Relaxed structures: SrO4

In SrO4, every O atom was replaced by S or Se. Each began in the structure of SrO4, and the atoms and the lattice relaxed within its symmetry.

SrSe4 (C2/c), relaxed in r2SCAN:
{"group": "C2/c", "cell": {"a": 6.076, "b": 11.426, "c": 7.912, "beta": 93.37}, "sites": [["Se", "8f", 0.1444, 0.4166, 0.0555], ["Se", "8f", 0.1804, 0.1843, 0.6958], ["Sr", "4e", 0, 0.0835, 0.25]]}

SrSe4 (C2/c), relaxed in HISS (doubtful: this method may have relaxed the cell to another structure than the given one):
{"group": "C2/c", "cell": {"a": 6.184, "b": 11.543, "c": 8.087, "beta": 90.67}, "sites": [["Se", "8f", 0.1765, 0.419, 0.4331], ["Se", "8f", 0.1834, 0.1848, 0.7923], ["Sr", "4e", 0, 0.0839, 0.25]]}

SrSe4 (C2/c), relaxed in HSE06 (doubtful: this method may have relaxed the cell to another structure than the given one):
{"group": "C2/c", "cell": {"a": 6.119, "b": 11.555, "c": 8.101, "beta": 90.46}, "sites": [["Se", "8f", 0.1659, 0.4181, 0.0628], ["Se", "8f", 0.1854, 0.1833, 0.7054], ["Sr", "4e", 0, 0.0817, 0.25]]}
